Relaxed structures: Nb2W2MoS10

In a sheet of Nb2W2MoS10, one S atom in 20 (site 4 of 5) was replaced by As, Se or Sb. All runs used one cell of 30 atoms, in which the atoms and the in-plane lattice relaxed.

A sheet of Nb2W2MoS10, relaxed in r2SCAN:
30
Lattice="14.2342 -0.0004 0 -0.7486 6.4838 0 0 0 16.1688" pbc="T T F"
S 1.852 0.214 6.524
S 10.051 2.802 6.525
S 1.478 3.456 6.524
S 9.677 6.044 6.525
S 7.496 0.865 6.55
S 13.135 1.515 6.558
S 4.558 2.168 6.554
S 7.121 4.107 6.55
S 12.761 4.757 6.558
S 4.184 5.41 6.554
W 0.026 0.003 8.082
W 5.669 0.654 8.082
Nb 11.186 1.291 8.082
Nb 2.606 1.943 8.082
Mo 8.214 2.59 8.082
W -0.348 3.245 8.082
W 5.295 3.896 8.082
Nb 10.811 4.533 8.082
Nb 2.232 5.185 8.082
Mo 7.84 5.832 8.082
S 1.852 0.214 9.64
S 7.496 0.865 9.614
S 13.135 1.515 9.606
S 4.558 2.168 9.61
S 10.051 2.802 9.639
S 1.478 3.456 9.64
S 7.121 4.107 9.614
S 12.761 4.757 9.606
S 4.184 5.41 9.61
S 9.677 6.044 9.639

A sheet of Nb2W2MoS10, relaxed in PBEsol:
30
Lattice="14.0486 -0.0006 0 -0.7389 6.3997 0 0 0 16.1688" pbc="T T F"
S 1.829 0.211 6.518
S 7.402 0.854 6.544
S 12.959 1.495 6.549
S 4.496 2.14 6.544
S 9.919 2.765 6.519
S 1.46 3.411 6.518
S 7.033 4.054 6.544
S 12.59 4.694 6.549
S 4.127 5.34 6.544
S 9.55 5.965 6.519
W 0.022 0.002 8.082
W 5.593 0.646 8.082
Nb 11.043 1.274 8.082
Nb 2.578 1.919 8.082
Mo 8.11 2.557 8.082
W -0.348 3.202 8.082
W 5.223 3.845 8.082
Nb 10.674 4.474 8.082
Nb 2.208 5.119 8.082
Mo 7.741 5.757 8.082
S 1.829 0.211 9.646
S 7.402 0.854 9.62
S 12.959 1.495 9.615
S 4.496 2.14 9.62
S 9.919 2.765 9.646
S 1.46 3.411 9.646
S 7.033 4.054 9.62
S 12.59 4.694 9.615
S 4.127 5.34 9.62
S 9.55 5.965 9.646

As substituting for S (site 4 of 5) in a sheet of Nb2W2MoS10, 1 in 20, relaxed in r2SCAN:
30
Lattice="14.2667 0.0032 0 -0.7487 6.4914 0 0 0 16.1688" pbc="T T F"
S 1.864 0.207 6.521
S 7.512 0.872 6.528
S 13.174 1.519 6.532
S 10.065 2.807 6.501
S 1.486 3.467 6.529
S 7.142 4.111 6.527
S 12.796 4.769 6.535
S 9.703 6.056 6.503
S 4.562 2.173 6.601
S 4.187 5.414 6.585
W 0.018 0.001 8.067
W 5.713 0.667 8.1
Nb 11.219 1.303 8.051
Nb 2.582 1.936 8.102
Mo 8.23 2.595 8.063
W -0.367 3.246 8.067
W 5.346 3.898 8.102
Nb 10.84 4.536 8.052
Nb 2.228 5.194 8.104
Mo 7.863 5.843 8.059
S 7.543 0.871 9.612
S 13.156 1.517 9.588
S 10.077 2.807 9.608
S 1.451 3.461 9.642
S 7.173 4.121 9.614
S 12.778 4.766 9.586
S 4.196 5.417 9.615
S 9.712 6.057 9.602
S 1.828 0.205 9.65
As 4.56 2.174 9.816

As substituting for S (site 4 of 5) in a sheet of Nb2W2MoS10, 1 in 20, relaxed in PBEsol:
30
Lattice="14.06 0.0006 0 -0.739 6.403 0 0 0 16.1688" pbc="T T F"
S 1.825 0.209 6.507
S 7.409 0.858 6.53
S 12.972 1.496 6.539
S 4.499 2.142 6.549
S 9.924 2.767 6.515
S 1.455 3.413 6.509
S 7.041 4.055 6.529
S 12.597 4.699 6.536
S 4.136 5.343 6.544
S 9.559 5.971 6.511
W 5.598 0.663 8.081
Nb 11.06 1.277 8.072
Nb 2.579 1.918 8.062
Mo 8.111 2.559 8.071
W -0.363 3.211 8.075
W 5.234 3.831 8.081
Nb 10.682 4.478 8.074
Nb 2.23 5.125 8.077
Mo 7.747 5.76 8.072
W -0.727 6.394 8.075
S 1.83 0.211 9.631
S 7.413 0.86 9.614
S 12.971 1.497 9.607
S 9.923 2.766 9.63
S 1.461 3.412 9.628
S 7.045 4.054 9.616
S 12.596 4.698 9.612
S 4.132 5.343 9.611
S 9.559 5.971 9.633
As 4.506 2.142 9.868

Se substituting for S (site 4 of 5) in a sheet of Nb2W2MoS10, 1 in 20, relaxed in r2SCAN:
30
Lattice="14.2601 -0.0006 0 -0.7501 6.4968 0 0 0 16.1688" pbc="T T F"
S 1.858 0.213 6.523
S 7.507 0.867 6.545
S 13.162 1.518 6.541
S 10.065 2.807 6.507
S 1.482 3.464 6.524
S 7.132 4.114 6.545
S 12.785 4.767 6.539
S 9.695 6.056 6.504
S 4.563 2.172 6.611
S 4.194 5.421 6.562
W 0.019 0.001 8.067
W 5.697 0.639 8.095
Nb 11.206 1.293 8.058
Nb 2.587 1.945 8.093
Mo 8.233 2.596 8.072
W -0.357 3.251 8.068
W 5.318 3.923 8.095
Nb 10.834 4.541 8.058
Nb 2.23 5.195 8.082
Mo 7.863 5.845 8.068
S 1.834 0.205 9.637
S 7.535 0.863 9.607
S 13.151 1.517 9.586
S 10.077 2.809 9.617
S 1.458 3.466 9.637
S 7.158 4.124 9.608
S 12.774 4.765 9.588
S 4.195 5.421 9.614
S 9.705 6.057 9.616
Se 4.56 2.172 9.793

Se substituting for S (site 4 of 5) in a sheet of Nb2W2MoS10, 1 in 20, relaxed in PBEsol:
30
Lattice="14.0722 -0.0007 0 -0.7402 6.4115 0 0 0 16.1688" pbc="T T F"
S 1.834 0.211 6.517
S 7.413 0.856 6.538
S 12.984 1.498 6.533
S 9.932 2.77 6.502
S 1.464 3.417 6.517
S 7.043 4.061 6.539
S 12.612 4.703 6.531
S 9.566 5.976 6.499
S 4.502 2.144 6.594
S 4.136 5.35 6.551
W 0.015 0.001 8.069
W 5.618 0.633 8.092
Nb 11.063 1.277 8.06
Nb 2.561 1.92 8.091
Mo 8.127 2.562 8.072
W -0.356 3.208 8.069
W 5.244 3.87 8.093
Nb 10.693 4.482 8.06
Nb 2.207 5.127 8.081
Mo 7.761 5.768 8.068
S 1.814 0.203 9.643
S 7.438 0.853 9.614
S 12.974 1.496 9.597
S 9.943 2.771 9.626
S 1.442 3.421 9.643
S 7.066 4.069 9.614
S 12.602 4.702 9.598
S 4.135 5.35 9.623
S 9.575 5.977 9.625
Se 4.497 2.143 9.802

Sb substituting for S (site 4 of 5) in a sheet of Nb2W2MoS10, 1 in 20, relaxed in r2SCAN:
30
Lattice="14.1917 -0.0082 0 -0.7499 6.4934 0 0 0 16.1688" pbc="T T F"
S 1.822 0.223 6.488
S 7.486 0.864 6.531
S 4.563 2.171 6.517
S 10.023 2.801 6.539
S 1.451 3.444 6.489
S 7.109 4.109 6.529
S 4.195 5.418 6.483
S 9.649 6.048 6.538
S 13.085 1.508 6.567
S 12.707 4.756 6.554
W 5.628 0.645 8.038
Nb 2.656 1.949 7.997
W 5.252 3.9 8.039
Nb 2.265 5.198 8.015
Nb 11.151 1.285 8.099
Mo 8.172 2.591 8.075
W -0.368 3.262 8.082
Nb 10.781 4.535 8.101
Mo 7.807 5.832 8.083
W -0.738 6.481 8.083
S 1.889 0.215 9.583
S 7.441 0.87 9.594
S 13.106 1.512 9.611
S 10 2.799 9.646
S 1.514 3.467 9.581
S 7.066 4.092 9.597
S 12.727 4.757 9.623
S 4.152 5.414 9.562
S 9.634 6.046 9.652
Sb 4.549 2.169 10.165

Sb substituting for S (site 4 of 5) in a sheet of Nb2W2MoS10, 1 in 20, relaxed in PBEsol:
30
Lattice="13.963 -0.013 0 -0.7401 6.3895 0 0 0 16.1688" pbc="T T F"
S 4.489 2.134 6.439
S 4.139 5.332 6.444
S 1.79 0.225 6.473
S 7.377 0.842 6.511
S 1.426 3.385 6.472
S 7.003 4.047 6.509
S 9.487 5.947 6.545
S 12.866 1.48 6.581
S 9.865 2.753 6.551
S 12.491 4.675 6.562
W 5.527 0.647 8.006
Nb 2.644 1.924 7.982
W 5.157 3.819 8.005
Nb 2.237 5.116 7.999
Nb 10.971 1.256 8.125
Mo 8.026 2.543 8.076
W -0.355 3.218 8.095
Nb 10.603 4.464 8.127
Mo 7.67 5.734 8.093
W -0.721 6.373 8.097
S 4.079 5.324 9.548
S 1.891 0.214 9.595
S 7.296 0.86 9.604
S 12.898 1.486 9.635
S 1.519 3.418 9.593
S 6.927 4.008 9.606
S 9.82 2.748 9.67
S 12.524 4.676 9.652
S 9.46 5.943 9.684
Sb 4.458 2.128 10.183
